Relaxed structures: HfSnGe4Si2O16

Biaxial strain was applied to HfSnGe4Si2O16 in the (100) plane. Positive strain is tensile. Indices refer to the conventional cell of the ordered crystal (Cm). The atoms and the rest of the lattice relaxed, so that the only stress is the imposed one.

HfSnGe4Si2O16 (Cm), -1% biaxial strain in the (100) plane, relaxed in r2SCAN (VASP):
{"group": "Cm", "cell": {"a": 8.974, "b": 5.761, "c": 9.863, "beta": 116.19}, "sites": [["Ge", "2a", 0.1218, 0, 0.243], ["Ge", "2a", 0.1226, 0.5, 0.2433], ["Ge", "4b", 0.4943, 0.2487, 0.487], ["Hf", "2a", 0.3784, 0.5, 0.7558], ["O", "2a", 0.121, 0.5, 0.9213], ["O", "2a", 0.1222, 0, 0.922], ["O", "2a", 0.1361, 0, 0.5861], ["O", "2a", 0.1363, 0.5, 0.5843], ["O", "2a", 0.3498, 0, 0.389], ["O", "2a", 0.3512, 0.5, 0.3907], ["O", "2a", 0.391, 0.5, 0.103], ["O", "2a", 0.3928, 0, 0.1038], ["O", "4b", 0.0803, 0.25, 0.3428], ["O", "4b", 0.1723, 0.2498, 0.1455], ["O", "4b", 0.3205, 0.2521, 0.8695], ["O", "4b", 0.4275, 0.2495, 0.6428], ["Si", "4b", 0.255, 0.2486, 0.012], ["Sn", "2a", 0.3768, 0, 0.7583]]}

HfSnGe4Si2O16 (Cm), -1% biaxial strain in the (100) plane, relaxed in PBEsol (VASP):
{"group": "Cm", "cell": {"a": 9.003, "b": 5.771, "c": 9.891, "beta": 116.29}, "sites": [["Ge", "2a", 0.1215, 0, 0.243], ["Ge", "2a", 0.1224, 0.5, 0.2432], ["Ge", "4b", 0.4944, 0.2485, 0.487], ["Hf", "2a", 0.3785, 0.5, 0.7557], ["O", "2a", 0.1212, 0.5, 0.9213], ["O", "2a", 0.122, 0, 0.9216], ["O", "2a", 0.1361, 0, 0.5861], ["O", "2a", 0.1367, 0.5, 0.5847], ["O", "2a", 0.3504, 0, 0.3886], ["O", "2a", 0.3519, 0.5, 0.3904], ["O", "2a", 0.3902, 0.5, 0.1033], ["O", "2a", 0.3921, 0, 0.1039], ["O", "4b", 0.0814, 0.2501, 0.3433], ["O", "4b", 0.1714, 0.2497, 0.1451], ["O", "4b", 0.3207, 0.2532, 0.8695], ["O", "4b", 0.4274, 0.2502, 0.6429], ["Si", "4b", 0.2548, 0.2485, 0.012], ["Sn", "2a", 0.3768, 0, 0.7584]]}

HfSnGe4Si2O16 (Cm), -2% biaxial strain in the (100) plane, relaxed in r2SCAN (VASP):
{"group": "Cm", "cell": {"a": 9.066, "b": 5.702, "c": 9.764, "beta": 116.5}, "sites": [["Ge", "2a", 0.1218, 0, 0.243], ["Ge", "2a", 0.1225, 0.5, 0.2434], ["Ge", "4b", 0.4944, 0.2486, 0.4869], ["Hf", "2a", 0.3788, 0.5, 0.7555], ["O", "2a", 0.122, 0.5, 0.9186], ["O", "2a", 0.1233, 0, 0.9192], ["O", "2a", 0.1351, 0, 0.5891], ["O", "2a", 0.1357, 0.5, 0.5871], ["O", "2a", 0.3511, 0, 0.3859], ["O", "2a", 0.3523, 0.5, 0.388], ["O", "2a", 0.3896, 0.5, 0.106], ["O", "2a", 0.3914, 0, 0.1066], ["O", "4b", 0.0845, 0.2498, 0.3459], ["O", "4b", 0.1683, 0.2498, 0.1428], ["O", "4b", 0.3237, 0.2525, 0.8721], ["O", "4b", 0.424, 0.2488, 0.6397], ["Si", "4b", 0.2549, 0.2488, 0.0121], ["Sn", "2a", 0.3768, 0, 0.7585]]}

HfSnGe4Si2O16 (Cm), -2% biaxial strain in the (100) plane, relaxed in PBEsol (VASP):
{"group": "Cm", "cell": {"a": 9.098, "b": 5.712, "c": 9.792, "beta": 116.61}, "sites": [["Ge", "2a", 0.1216, 0, 0.2431], ["Ge", "2a", 0.1223, 0.5, 0.2433], ["Ge", "4b", 0.4945, 0.2484, 0.4869], ["Hf", "2a", 0.379, 0.5, 0.7553], ["O", "2a", 0.1221, 0.5, 0.9186], ["O", "2a", 0.1232, 0, 0.9187], ["O", "2a", 0.135, 0, 0.5894], ["O", "2a", 0.136, 0.5, 0.5875], ["O", "2a", 0.3517, 0, 0.3853], ["O", "2a", 0.3529, 0.5, 0.3876], ["O", "2a", 0.3889, 0.5, 0.1064], ["O", "2a", 0.3908, 0, 0.1068], ["O", "4b", 0.0857, 0.2499, 0.3465], ["O", "4b", 0.1673, 0.2497, 0.1423], ["O", "4b", 0.324, 0.2538, 0.8721], ["O", "4b", 0.4236, 0.2493, 0.6396], ["Si", "4b", 0.2548, 0.2487, 0.0122], ["Sn", "2a", 0.3769, 0, 0.7588]]}

HfSnGe4Si2O16 (Cm), -3% biaxial strain in the (100) plane, relaxed in r2SCAN (VASP):
{"group": "Cm", "cell": {"a": 9.158, "b": 5.644, "c": 9.665, "beta": 116.83}, "sites": [["Ge", "2a", 0.1219, 0, 0.2431], ["Ge", "2a", 0.1222, 0.5, 0.2434], ["Ge", "4b", 0.4945, 0.2486, 0.4868], ["Hf", "2a", 0.3794, 0.5, 0.7553], ["O", "2a", 0.1231, 0.5, 0.9155], ["O", "2a", 0.1246, 0, 0.9161], ["O", "2a", 0.134, 0, 0.5926], ["O", "2a", 0.135, 0.5, 0.5904], ["O", "2a", 0.3522, 0, 0.3826], ["O", "2a", 0.3532, 0.5, 0.3851], ["O", "2a", 0.3884, 0.5, 0.109], ["O", "2a", 0.3901, 0, 0.1096], ["O", "4b", 0.0887, 0.2497, 0.3492], ["O", "4b", 0.1642, 0.2499, 0.1398], ["O", "4b", 0.3275, 0.253, 0.875], ["O", "4b", 0.4196, 0.2482, 0.636], ["Si", "4b", 0.255, 0.249, 0.0123], ["Sn", "2a", 0.3769, 0, 0.7588]]}

HfSnGe4Si2O16 (Cm), -3% biaxial strain in the (100) plane, relaxed in PBEsol (VASP):
{"group": "Cm", "cell": {"a": 9.194, "b": 5.654, "c": 9.693, "beta": 116.98}, "sites": [["Ge", "2a", 0.1218, 0, 0.2432], ["Ge", "2a", 0.1223, 0.5, 0.2434], ["Ge", "4b", 0.4946, 0.2484, 0.4868], ["Hf", "2a", 0.3797, 0.5, 0.7551], ["O", "2a", 0.1233, 0.5, 0.9153], ["O", "2a", 0.1245, 0, 0.9155], ["O", "2a", 0.1336, 0, 0.5932], ["O", "2a", 0.1352, 0.5, 0.5911], ["O", "2a", 0.3529, 0, 0.3817], ["O", "2a", 0.354, 0.5, 0.3845], ["O", "2a", 0.3876, 0.5, 0.1097], ["O", "2a", 0.3896, 0, 0.1099], ["O", "4b", 0.0903, 0.2497, 0.3501], ["O", "4b", 0.163, 0.2498, 0.1391], ["O", "4b", 0.3279, 0.2544, 0.8752], ["O", "4b", 0.4186, 0.2484, 0.6355], ["Si", "4b", 0.2549, 0.2489, 0.0123], ["Sn", "2a", 0.3769, 0, 0.7592]]}

HfSnGe4Si2O16 (Cm), -3% biaxial strain in the (100) plane, other dimensions held, relaxed in r2SCAN (VASP):
{"group": "Cm", "cell": {"a": 8.839, "b": 5.644, "c": 9.665, "beta": 115.28}, "sites": [["Ge", "2a", 0.1214, 0, 0.2429], ["Ge", "2a", 0.1222, 0.5, 0.2434], ["Ge", "4b", 0.4944, 0.2486, 0.4865], ["Hf", "2a", 0.379, 0.5, 0.7549], ["O", "2a", 0.1201, 0.5, 0.9206], ["O", "2a", 0.1216, 0, 0.9209], ["O", "2a", 0.1374, 0, 0.5871], ["O", "2a", 0.1385, 0.5, 0.5847], ["O", "2a", 0.3493, 0, 0.3872], ["O", "2a", 0.3505, 0.5, 0.3895], ["O", "2a", 0.3905, 0.5, 0.1048], ["O", "2a", 0.3924, 0, 0.1052], ["O", "4b", 0.0811, 0.2497, 0.3441], ["O", "4b", 0.1704, 0.2498, 0.1444], ["O", "4b", 0.3218, 0.2528, 0.8713], ["O", "4b", 0.428, 0.2474, 0.6412], ["Si", "4b", 0.2546, 0.249, 0.0125], ["Sn", "2a", 0.3765, 0, 0.7588]]}

HfSnGe4Si2O16 (Cm), -3% biaxial strain in the (100) plane, other dimensions held, relaxed in PBEsol (VASP):
{"group": "Cm", "cell": {"a": 8.86, "b": 5.654, "c": 9.692, "beta": 115.34}, "sites": [["Ge", "2a", 0.1212, 0, 0.243], ["Ge", "2a", 0.1221, 0.5, 0.2433], ["Ge", "4b", 0.4946, 0.2483, 0.4865], ["Hf", "2a", 0.3795, 0.5, 0.7542], ["O", "2a", 0.12, 0.5, 0.9208], ["O", "2a", 0.1217, 0, 0.9203], ["O", "2a", 0.1371, 0, 0.5876], ["O", "2a", 0.1389, 0.5, 0.5851], ["O", "2a", 0.35, 0, 0.3863], ["O", "2a", 0.3511, 0.5, 0.389], ["O", "2a", 0.3897, 0.5, 0.1055], ["O", "2a", 0.3919, 0, 0.1054], ["O", "4b", 0.0826, 0.2498, 0.3449], ["O", "4b", 0.1691, 0.2495, 0.1438], ["O", "4b", 0.3222, 0.2548, 0.8715], ["O", "4b", 0.4273, 0.2469, 0.6407], ["Si", "4b", 0.2545, 0.2489, 0.0126], ["Sn", "2a", 0.3762, 0, 0.7594]]}
